Relaxed structures: MgScGaO4

One point defect at a time was put into MgScGaO4: O vacancy (next to 1 Mg and 3 Sc); Mg-on-Ga antisite. The perfect cell has 28 atoms. Its lattice was held, and the atoms relaxed.

A neutral O vacancy (next to 1 Mg and 3 Sc) in MgScGaO4 (R3m), 28-atom cell, relaxed in PBE (VASP):
{"group": "R3m", "cell": {"a": 6.666, "c": 25.332}, "sites": [["Ga", "3a", 0, 0, 0.7887], ["Ga", "9b", 0.0009, 0.5005, 0.7863], ["Mg", "3a", 0, 0, 0.2254], ["Mg", "9b", 0.0008, 0.5004, 0.218], ["O", "3a", 0, 0, 0.1133], ["O", "3a", 0, 0, 0.7103], ["O", "3a", 0, 0, 0.8663], ["O", "9b", 0.0013, 0.5006, 0.2972], ["O", "9b", 0.0055, 0.5027, 0.8644], ["O", "9b", 0.1671, 0.3342, 0.4547], ["O", "9b", 0.1725, 0.3451, 0.0407], ["Sc", "3a", 0, 0, 0.0035], ["Sc", "9b", 0.1713, 0.3426, 0.3374]]}

A neutral Mg-on-Ga antisite in MgScGaO4 (R3m), 28-atom cell, spin-polarized, relaxed in PBE (VASP):
{"group": "R3m", "cell": {"a": 6.666, "c": 25.332}, "sites": [["Ga", "9b", 0.1678, 0.3356, 0.6202], ["Mg", "3a", 0, 0, 0.2842], ["Mg", "3a", 0, 0, 0.7174], ["Mg", "9b", 0.0017, 0.5008, 0.717], ["O", "3a", 0, 0, 0.2052], ["O", "3a", 0, 0, 0.3702], ["O", "3a", 0, 0, 0.6228], ["O", "3a", 0, 0, 0.7965], ["O", "9b", 0.0007, 0.5004, 0.3663], ["O", "9b", 0.0047, 0.5024, 0.6232], ["O", "9b", 0.1668, 0.3336, 0.5425], ["O", "9b", 0.168, 0.3359, 0.1296], ["Sc", "3a", 0, 0, 0.5013], ["Sc", "9b", 0.167, 0.334, 0.8353]]}
